Crystal record: CsRb3Pb4Br12 (Pm)

CsRb3Pb4Br12 was derived from CsPbBr3 (Pnma) by replacing 75% of the Cs by Rb in an ordered pattern.

Method
Our DFT code relaxed the cell in r2SCAN, with our DFT code's soft PAW datasets, plane waves to 500 eV, Gaussian smearing of 0.02 eV. That geometry also served for the hybrid HSE06 (our DFT code).

Computing times, on virtual CPUs of a shared AMD EPYC server
Method | k-points | One run
r2SCAN (our DFT code) | 2×5×1 | 81 s on 2 CPUs
r2SCAN+rVV10 (VASP) | 2×5×1 | not given
r2SCAN-L (VASP) | 2×5×1 | not given
HSE06 (our DFT code) | 1×3×1 | 51 s on 2 CPUs
One run is the wall time to compute the 20-atom cell from scratch, at fixed geometry with those k-points, plus any analysis of its bands, orbitals and charges, which differs between methods.

Spin-orbit coupling is left out of the properties listed below, though the crystal holds Pb. The formation energy's elemental references include the Br2 molecule.

Structure
The crystal is monoclinic (Pm). Its primitive cell in POSCAR format:
CsRb3Pb4Br12
1.0
9.6386 0 0.0122
0 4.5909 0
0.0208 0 16.5728
Br Rb Cs Pb
12 3 1 4
Direct
0.6809 0.25 0.2924
0.3082 0.75 0.7145
0.8077 0.75 0.7827
0.2025 0.25 0.2154
0.8431 0.25 0.9981
0.1636 0.75 0.9915
0.6586 0.75 0.5125
0.3414 0.25 0.4928
0.9767 0.25 0.6158
0.0222 0.75 0.3878
0.5282 0.75 0.1133
0.4731 0.25 0.8829
0.5865 0.25 0.6754
0.4088 0.75 0.3275
0.0889 0.25 0.8246
0.9092 0.75 0.1734
0.828 0.25 0.4429
0.1696 0.75 0.5614
0.6674 0.75 0.9347
0.3355 0.25 0.0602

Properties
Method | Band gap (eV) | Formation energy (eV/atom) | Volume per atom (Å³)
r2SCAN | 3.23 | −1.591 | 36.67
HSE06 | 3.66 | n/a | n/a

In r2SCAN the gap is indirect; the valence edge is mainly Br p; the conduction edge is mainly Pb p.

Experiment
The measured band gap is 2.6 eV (Jiang et al., 2019; on samples of about this composition whose sites are disordered), while HSE06 gives 3.66 eV.

Stability
At 0 K, r2SCAN finds a vibration that is very soft or unstable.